Computed properties of GeHf3Sn2N8 (Pm)

GeHf3Sn2N8 was built from GeSi5N8 (Pm; itself made from Si3N4 by substitution) by replacing Si by Sn, then replacing 60% of the Sn by Hf in an ordered pattern.

We optimised the atoms and lattice with plane-wave PBE in our DFT code, keeping the symmetry. We then ran the hybrid HSE06 (our DFT code) on the result. For comparison we relaxed it with the machine-learned potential PET-OMat-S+D3(BJ).

Computing times, on virtual CPUs of a shared Intel Xeon (Granite Rapids) server
Method | k-points | One run
PBE (our DFT code) | 3×7×3 | 2.6 min on 1 CPU
r2SCAN (our DFT code) | 3×7×3 | 2 min on 1 CPU
HSE06 (our DFT code) | 2×4×2 | 4.6 min on 2 CPUs
PET-OMat-S+D3(BJ) | n/a | under 1 s on 1 CPU
One run is the wall time to compute the 14-atom cell from scratch, at fixed geometry with those k-points, plus any analysis of its bands, orbitals and charges, which differs between methods.

A machine-learned potential finds that this structure, once disturbed, distorts and gains at least 47 meV per atom.

The crystal is monoclinic (Pm). Its primitive cell in POSCAR format:
GeHf3Sn2N8
1.0
0 8.8385 -0.3278
3.4491 0 0
0 -4.1511 -7.1354
N Sn Hf Ge
8 2 3 1
Direct
0.337 0 0.6987
0.6636 0.5 0.2882
0.9912 0 0.635
0.2667 0.5 0.0183
0.648 0.5 0.6356
0.353 0 0.3721
0.0075 0.5 0.3208
0.7266 0 0.0079
0.2348 0 0.8718
0.8442 0.5 0.5594
0.4326 0.5 0.2991
0.1455 0 0.4289
0.5759 0 0.7213
0.7734 0.5 0.143

At 0 K, PET-OMat-S+D3(BJ) finds it unstable, with imaginary vibration at the zone centre (down to 145i cm⁻¹).

Property | PBE | HSE06 | PET-OMat-S+D3(BJ)
Band gap (eV) | 1.07 | 2.17 | n/a
Formation energy (eV/atom) | −0.573 | n/a | −0.756
Volume per atom (Å³) | 15.87 | n/a | 15.41
Harmonic-mean electron mass (m_e) | 0.339 | n/a | n/a

In PBE the gap is nearly direct; the valence edge is mainly N p. In VASP, PBE gives a formation energy of −0.633 eV/atom.